Relaxed structures: Ga2S2Te

One point defect at a time was put into Ga2S2Te: Te-on-S antisite; Ga interstitial. The perfect cell has 30 atoms. Its lattice was held, and the atoms relaxed.

A neutral Te-on-S antisite in Ga2S2Te (I41md), 30-atom cell, relaxed in PBEsol (GPAW):
30
Lattice="7.0788 0 0 0 7.0788 0 -3.5394 3.5394 15.2317" pbc="T T T"
S 1.734 7.086 1.404
S 5.345 7.086 1.404
Ga 0 1.582 1.603
Ga 0 5.501 1.614
Te 3.539 3.518 2.451
S 0 1.772 3.89
S 0 5.236 3.904
Ga 1.581 3.499 4.105
Ga 5.498 3.499 4.105
Te 3.539 6.983 4.992
S 1.804 3.451 6.391
S 5.275 3.451 6.391
Ga 3.539 1.875 6.623
Ga 3.539 5.029 6.655
Te 0 7.183 7.587
S 3.539 8.742 8.925
Te 3.539 5.024 9.249
Ga -1.914 7.081 9.272
Ga 1.914 7.081 9.272
Te 0 3.655 10.181
S -1.724 7.207 11.58
S 1.724 7.207 11.58
Ga 0 5.625 11.838
Ga 0 8.769 11.819
Te 3.539 3.576 12.711
S 0 5.336 14.129
S 0 8.944 14.113
Ga -1.57 3.594 14.349
Ga 1.571 3.594 14.349
Te 3.539 7.085 15.185
